Relaxed structures: CoAg

Biaxial strain was applied to CoAg in the (11-20) plane. Positive strain is tensile. The atoms and the rest of the lattice relaxed, so that the only stress is the imposed one.

CoAg (P-6m2), -1% biaxial strain in the (11-20) plane, spin-polarized, relaxed in PBEsol (VASP):
{"group": "Amm2", "cell": {"a": 4.43, "b": 2.689, "c": 4.568}, "sites": [["Ag", "2a", 0, 0, 0.9973], ["Co", "2b", 0.5, 0, 0.336]]}

CoAg (P-6m2), -2% biaxial strain in the (11-20) plane, spin-polarized, relaxed in PBEsol (VASP):
{"group": "Amm2", "cell": {"a": 4.385, "b": 2.719, "c": 4.522}, "sites": [["Ag", "2a", 0, 0, 0.994], ["Co", "2b", 0.5, 0, 0.3393]]}

CoAg (P-6m2), -3% biaxial strain in the (11-20) plane, spin-polarized, relaxed in PBEsol (VASP):
{"group": "Amm2", "cell": {"a": 4.341, "b": 2.762, "c": 4.476}, "sites": [["Ag", "2a", 0, 0, 0.9895], ["Co", "2b", 0.5, 0, 0.3438]]}

CoAg (P-6m2), -3% biaxial strain in the (11-20) plane, other dimensions held, spin-polarized, relaxed in PBEsol (VASP):
{"group": "Amm2", "cell": {"a": 4.341, "b": 2.664, "c": 4.476}, "sites": [["Ag", "2a", 0, 0, 0.9955], ["Co", "2b", 0.5, 0, 0.3378]]}
